Relaxed structures: Mg2SnSiN4

One point defect at a time was put into Mg2SnSiN4: Si-on-Mg antisite (site 2 of 2); Si vacancy; Mg-on-Si antisite. The perfect cell has 40 atoms. Its lattice was held, and the atoms relaxed.

A neutral Si-on-Mg antisite (site 2 of 2) in Mg2SnSiN4 (I-4), 40-atom cell, spin-polarized, relaxed in PBEsol (VASP):
{"group": "I-4", "cell": {"a": 10.534, "c": 8.799}, "sites": [["Mg", "2c", 0, 0.5, 0.25], ["Mg", "8g", 0.1008, 0.7984, 0.75], ["Mg", "8g", 0.1026, 0.3008, 0.4992], ["N", "8g", 0.0346, 0.155, 0.3624], ["N", "8g", 0.0401, 0.6333, 0.6388], ["N", "8g", 0.0495, 0.6698, 0.1335], ["N", "8g", 0.0618, 0.1226, 0.881], ["N", "8g", 0.229, 0.7641, 0.3485], ["Si", "2a", 0, 0, 0], ["Si", "2d", 0, 0.5, 0.75], ["Si", "8g", 0.092, 0.8014, 0.244], ["Sn", "2b", 0, 0, 0.5], ["Sn", "8g", 0.1102, 0.3006, 0.0001]]}

A neutral Si vacancy in Mg2SnSiN4 (I-4), 40-atom cell, spin-polarized, relaxed in PBEsol (VASP):
{"group": "I-4", "cell": {"a": 10.534, "c": 8.799}, "sites": [["Mg", "2a", 0, 0, 0], ["Mg", "2d", 0, 0.5, 0.75], ["Mg", "8g", 0.0989, 0.306, 0.5016], ["Mg", "8g", 0.1074, 0.798, 0.2435], ["N", "8g", 0.0274, 0.6544, 0.112], ["N", "8g", 0.0499, 0.1622, 0.3603], ["N", "8g", 0.056, 0.1694, 0.8906], ["N", "8g", 0.0685, 0.6438, 0.6146], ["N", "8g", 0.2361, 0.2547, 0.1085], ["Si", "8g", 0.1034, 0.3002, 0.0003], ["Sn", "2c", 0, 0.5, 0.25], ["Sn", "8g", 0.0986, 0.798, 0.7538]]}

A neutral Mg-on-Si antisite in Mg2SnSiN4 (I-4), 40-atom cell, spin-polarized, relaxed in PBEsol (VASP):
{"group": "I-4", "cell": {"a": 10.534, "c": 8.799}, "sites": [["Mg", "2a", 0, 0, 0], ["Mg", "2b", 0, 0, 0.5], ["Mg", "2d", 0, 0.5, 0.75], ["Mg", "8g", 0.0976, 0.3031, 0.5003], ["Mg", "8g", 0.1022, 0.7973, 0.2442], ["N", "8g", 0.0286, 0.6531, 0.1093], ["N", "8g", 0.0494, 0.1514, 0.3697], ["N", "8g", 0.0557, 0.1691, 0.8896], ["N", "8g", 0.0687, 0.6445, 0.6165], ["N", "8g", 0.2357, 0.2578, 0.1077], ["Si", "8g", 0.1027, 0.3011, 0.9982], ["Sn", "2c", 0, 0.5, 0.25], ["Sn", "8g", 0.1019, 0.7986, 0.7553]]}
